Relaxed structures: Sr2Ag4SbAs3

One point defect at a time was put into Sr2Ag4SbAs3: As vacancy (8-fold site); Sr vacancy; Sb interstitial. The perfect cell has 30 atoms. Its lattice was held, and the atoms relaxed.

Sr2Ag4SbAs3 (P-4m2), relaxed in r2SCAN:
{"group": "P-4m2", "cell": {"a": 4.464, "c": 11.636}, "sites": [["Ag", "1a", 0, 0, 0], ["Ag", "1b", 0.5, 0.5, 0], ["Ag", "2g", 0, 0.5, 0.3548], ["As", "1d", 0, 0, 0.5], ["As", "2g", 0, 0.5, 0.1361], ["Sb", "1c", 0.5, 0.5, 0.5], ["Sr", "2g", 0, 0.5, 0.7689]]}

Sr2Ag4SbAs3 (P-4m2), relaxed in PBEsol:
{"group": "P-4m2", "cell": {"a": 4.417, "c": 11.472}, "sites": [["Ag", "1a", 0, 0, 0], ["Ag", "1b", 0.5, 0.5, 0], ["Ag", "2g", 0, 0.5, 0.3541], ["As", "1d", 0, 0, 0.5], ["As", "2g", 0, 0.5, 0.1342], ["Sb", "1c", 0.5, 0.5, 0.5], ["Sr", "2g", 0, 0.5, 0.7688]]}

A neutral As vacancy (8-fold site) in Sr2Ag4SbAs3 (P-4m2), 30-atom cell, relaxed in r2SCAN:
{"group": "C222", "cell": {"a": 6.313, "b": 18.94, "c": 11.636}, "sites": [["Ag", "2a", 0, 0, 0], ["Ag", "2b", 0, 0.5, 0], ["Ag", "4g", 0, 0.1665, 0], ["Ag", "4g", 0, 0.3334, 0], ["Ag", "4k", 0.25, 0.25, 0.3559], ["Ag", "8l", 0.2326, 0.4143, 0.6432], ["As", "4h", 0, 0.3263, 0.5], ["As", "4k", 0.25, 0.25, 0.1365], ["As", "8l", 0.2492, 0.0829, 0.8623], ["Sb", "2c", 0, 0.5, 0.5], ["Sb", "4h", 0, 0.1614, 0.5], ["Sr", "4k", 0.25, 0.25, 0.7664], ["Sr", "8l", 0.249, 0.0834, 0.2315]]}

A neutral As vacancy (8-fold site) in Sr2Ag4SbAs3 (P-4m2), 30-atom cell, relaxed in PBEsol:
{"group": "C222", "cell": {"a": 6.247, "b": 18.742, "c": 11.472}, "sites": [["Ag", "2a", 0, 0, 0], ["Ag", "2b", 0, 0.5, 0], ["Ag", "4g", 0, 0.1672, 0], ["Ag", "4g", 0, 0.3328, 0], ["Ag", "4k", 0.25, 0.25, 0.3573], ["Ag", "8l", 0.2326, 0.4144, 0.6449], ["As", "4h", 0, 0.3282, 0.5], ["As", "4k", 0.25, 0.25, 0.1359], ["As", "8l", 0.2496, 0.0831, 0.865], ["Sb", "2c", 0, 0.5, 0.5], ["Sb", "4h", 0, 0.1602, 0.5], ["Sr", "4k", 0.25, 0.25, 0.7659], ["Sr", "8l", 0.2484, 0.0835, 0.2309]]}

A neutral Sr vacancy in Sr2Ag4SbAs3 (P-4m2), 30-atom cell, relaxed in r2SCAN:
29
Lattice="-4.4642 -4.4642 0 -8.9285 4.4642 0 0 0 -11.6363" pbc="T T T"
Ag -6.696 -2.232 -11.629
Ag -4.464 0 -11.631
Ag -8.927 0.058 -11.574
Ag -11.106 2.232 -11.578
Ag -6.751 2.233 -11.578
Ag -8.93 4.406 -11.574
As -11.161 0 -10.099
As -6.677 -0.02 -10.083
As -2.252 0.02 -10.083
Sr -4.415 -2.27 -8.952
Sr -8.977 -2.194 -8.952
Ag -11.161 0 -7.568
Ag -6.738 0.004 -7.544
Ag -2.19 -0.004 -7.544
Sb -11.164 2.224 -5.852
Sb -6.692 2.24 -5.852
As -4.446 -4.423 -5.808
Sb -6.696 -2.232 -5.82
As -8.946 -0.041 -5.808
As -4.464 0 -5.827
Ag -8.928 2.232 -4.151
Ag -4.444 -2.23 -4.123
Ag -4.484 2.23 -4.123
Sr -11.161 0 -2.66
Sr -6.703 0 -2.681
Sr -2.226 0 -2.681
As -8.939 -2.225 -1.568
As -4.454 -2.239 -1.568
As -8.928 2.232 -1.595

A neutral Sr vacancy in Sr2Ag4SbAs3 (P-4m2), 30-atom cell, relaxed in PBEsol:
29
Lattice="-4.4174 -4.4174 0 -8.8351 4.4177 0 0 0 -11.4717" pbc="T T T"
Ag -6.626 -2.209 -11.459
Ag -4.417 0 -11.461
Ag -8.841 0.038 -11.429
Ag -11.007 2.201 -11.431
Ag -6.663 2.217 -11.431
Ag -8.829 4.38 -11.429
As -11.044 0 -9.959
As -6.621 -0.006 -9.956
As -2.214 0.006 -9.956
Sr -8.875 -2.175 -8.823
Sr -4.377 -2.242 -8.823
Ag -11.044 0 -7.449
Ag -6.645 -0.009 -7.439
Ag -2.19 0.009 -7.439
Sb -11.035 2.211 -5.773
Sb -6.635 2.207 -5.773
As -4.41 -4.393 -5.728
Sb -6.626 -2.209 -5.73
As -8.842 -0.025 -5.728
As -4.417 0 -5.738
Ag -4.389 -2.216 -4.063
Ag -8.835 2.209 -4.072
Ag -4.446 2.216 -4.063
Sr -11.044 0 -2.635
Sr -6.631 -0.001 -2.645
Sr -2.204 0.001 -2.645
As -8.843 -2.204 -1.528
As -4.41 -2.213 -1.528
As -8.835 2.209 -1.54

A neutral Sb interstitial in Sr2Ag4SbAs3 (P-4m2), 30-atom cell, relaxed in r2SCAN:
31
Lattice="-4.4642 -4.4642 0 -8.9285 4.4642 0 0 0 -11.6363" pbc="T T T"
Ag -8.802 0.088 -11.59
Ag -4.585 0.132 -11.605
Ag -6.742 2.129 -11.55
Ag -10.918 2.231 -11.598
Ag -8.921 4.251 -11.523
As -2.306 0.04 -10.151
As -11.074 -0.04 -10.145
As -6.652 0.051 -9.826
Sr -4.427 -2.262 -9.439
Sr -8.813 -2.139 -9.02
Sr -8.887 2.223 -8.806
Ag -2.709 -0.228 -7.638
Ag -10.969 -0.112 -7.605
Ag -5.912 -0.062 -7.352
As -4.592 -3.968 -7.025
As -8.764 -0.402 -6.229
Sb -6.553 -2.382 -5.833
Sb -2.348 -2.304 -5.746
Sb -6.696 2.196 -5.735
As -4.113 0.022 -5.387
Sb -8.953 3.862 -4.721
Ag -8.999 1.052 -4.149
Ag -8.99 -1.89 -4.043
Ag -4.447 -2.262 -3.855
Sr -6.488 0.002 -2.622
Sr -2.308 0.03 -2.391
Sr -11.228 -0.052 -2.278
As -8.873 2.125 -1.753
As -8.915 -2.17 -1.541
As -4.427 -2.269 -1.319
Ag -6.76 -2.034 -0.004

A neutral Sb interstitial in Sr2Ag4SbAs3 (P-4m2), 30-atom cell, relaxed in PBEsol:
31
Lattice="-4.4174 -4.4174 0 -8.8351 4.4177 0 0 0 -11.4717" pbc="T T T"
Ag -6.672 -2.086 -11.45
Ag -8.715 0.082 -11.427
Ag -4.472 0.121 -11.438
Ag -6.661 2.133 -11.41
Ag -10.835 2.226 -11.434
Ag -8.83 4.264 -11.368
As -10.957 -0.037 -10.013
As -2.248 0.029 -9.956
As -6.572 0.033 -9.786
Sr -4.374 -2.207 -9.21
Sr -8.716 -2.162 -8.892
Sr -8.796 2.161 -8.735
Ag -10.813 -0.201 -7.501
Ag -2.647 -0.198 -7.439
Ag -6.084 -0.05 -7.302
As -4.471 -4.064 -6.962
As -8.597 -0.352 -6.145
Sb -6.476 -2.356 -5.727
Sb -11.162 2.048 -5.725
Sb -6.613 2.163 -5.601
As -4.285 0.038 -5.377
Sb -8.914 3.883 -4.57
Ag -8.906 1.112 -4.103
Ag -8.798 -1.898 -4.005
Ag -4.335 -2.168 -3.822
Sr -6.434 0.008 -2.55
Sr -2.301 0.064 -2.364
Sr -11.085 -0.04 -2.274
As -8.786 2.135 -1.695
As -8.82 -2.127 -1.501
As -4.375 -2.227 -1.305
